Computed properties of Hg2Zn8S2Te5Se3 (C2)

This crystal was modelled from CdZn4SSe4 (I-4m2; itself made from CdZn4Se5 by substitution) by replacing Cd by Hg, then replacing 62.5% of the Se by Te in an ordered pattern.

Method
The geometry is from r2SCAN (VASP, 450 eV cutoff) under symmetry constraints. Single-point runs followed with the hybrid HSE06 (VASP).

Computing times, on virtual CPUs of a shared Intel Xeon server
Method | k-points | One run
r2SCAN (VASP) | 4×4×4 | 6.6 min on 16 CPUs
mBJ (VASP) | 4×4×4 | 9.4 min on 8 CPUs
HSE06 (VASP) | 2×2×2 | 8.1 min on 16 CPUs
CAM-B3LYP (VASP) | 2×2×2 | 9.8 min on 16 CPUs
One run is the wall time to compute the 20-atom cell from scratch, at fixed geometry with those k-points, plus any analysis of its bands, orbitals and charges, which differs between methods.

Spin-orbit coupling is left out of the properties listed below, though the crystal holds Hg and Te. The formation energy's elemental references include the S8 molecule. Optical values are for the mean permittivity over polarisations, from direct transitions, broadened by 0.1 eV or more, and lack excitons, local fields and phonons. They have a k-mesh of their own (6×6×6), which can leave them a few per cent off. For HSE06 they come from the transitions of r2SCAN, all moved by the difference between the direct gaps, which can jump by a few tenths of an eV where that gap changes its k-point or its bands. The onset of absorption is not the band gap. In tests on known crystals, it was typically 23% too low in PBEsol and 8% too low in r2SCAN, but 9% too high with the hybrid HSE06.

Structure
data_Hg2Zn8S2Te5Se3
_symmetry_space_group_name_H-M 'C2'
_symmetry_Int_Tables_number 5
_cell_length_a 5.92
_cell_length_b 29.793
_cell_length_c 5.915
_cell_angle_alpha 90
_cell_angle_beta 90.02
_cell_angle_gamma 90
loop_
_atom_site_label
_atom_site_fract_x
_atom_site_fract_y
_atom_site_fract_z
S1 0 0.9976 0.5
S2 0 0.4976 0
Zn1 0.2239 0.3594 0.2533
Zn2 0.2435 0.4572 0.7416
Zn3 0.2455 0.0382 0.7525
Zn4 0.2641 0.1437 0.243
Te1 0 0.5899 0.5
Te2 0 0.092 0
Te3 0 0.1932 0.5
Se1 0 0.6914 0
Te4 0 0.8104 0.5
Se2 0 0.3112 0
Se3 0 0.4093 0.5
Te5 0 0.9073 0
Hg1 0.2468 0.7516 0.2319

Stability
At 0 K, the machine-learned potential PET-MAD-S 1.6 finds no imaginary vibration in a supercell of 80 atoms. Its r2SCAN energy of mixing from HgZn4SSe4 and HgZn4STe4 in the I-4m2 structure is +13 meV/atom.

Properties
Property | Method and value
Band gap (eV) | r2SCAN gives 0.98, HSE06 gives 1.46
Formation energy (eV/atom) | r2SCAN gives −0.591
Volume per atom (Å³) | r2SCAN gives 26.08
Onset of strong absorption (10 per μm), in eV | r2SCAN gives 2.07, HSE06 gives 2.48

In r2SCAN the gap is direct in this ordered cell; the valence edge is mainly Te p and Se p. CAM-B3LYP typically makes a semiconductor's gap 2.5 eV too wide. The hybrid CAM-B3LYP in the program VASP disagrees on the band gap, giving 4.37 eV. All-electron LDA in the program FLEUR disagrees on the band gap, giving 0.33 eV.